Computed properties of MnFeGa (P63/mmc)

MnFeGa was built from MnFeGe (P63/mmc) by replacing Ge by Ga.

Structure relaxed by PBEsol in the program GPAW. Also run on that structure: r2SCAN (VASP). Relaxed separately: the machine-learned potential MACE-MPA-0.

Computing times, on virtual CPUs of a shared server
Method | k-points | One run
PBEsol (GPAW) | 11×11×8 | 2 min on 8 CPUs
r2SCAN (VASP) | 11×11×8 | not given
MACE-MPA-0 | n/a | under 1 s on 1 CPU
One run is the wall time to compute the 6-atom cell from scratch, at fixed geometry with those k-points, plus any analysis of its bands, orbitals and charges, which differs between methods.

A machine-learned potential finds that this structure, once disturbed, distorts and gains at least 38 meV per atom. The density of states is a broadened average over interpolated bands, and can be 20% or more from the value at the Fermi level itself. The formation energy's elemental references include antiferromagnetic fcc Mn. The spins were started parallel, and another order may lie lower.

data_MnFeGa
_symmetry_space_group_name_H-M 'P63/mmc'
_symmetry_Int_Tables_number 194
_cell_length_a 4.116
_cell_length_b 4.116
_cell_length_c 5.011
_cell_angle_alpha 90
_cell_angle_beta 90
_cell_angle_gamma 120
loop_
_atom_site_label
_atom_site_fract_x
_atom_site_fract_y
_atom_site_fract_z
Mn1 0 0 0
Fe1 0.6667 0.3333 0.25
Ga1 0.3333 0.6667 0.25

Property | Method and value
Formation energy (eV/atom) | PBEsol gives −0.013, MACE-MPA-0 gives −0.084
Spin moment per atom (μB) | PBEsol gives 1.43, r2SCAN gives 1.95
Volume per atom (Å³) | PBEsol gives 12.25, MACE-MPA-0 gives 12.77
Bulk modulus (GPa) | MACE-MPA-0 gives 125
Density of states at E_F (states/eV per atom) | PBEsol gives 1.27, r2SCAN gives 0.39

It has no band gap in PBEsol, and the states at the Fermi level are mainly Fe d and Mn d. In Quantum ESPRESSO, PBEsol gives a spin moment per atom of 1.55 μB.

At 0 K, MACE-MPA-0 finds it unstable, with imaginary vibration at the zone centre (down to 78i cm⁻¹).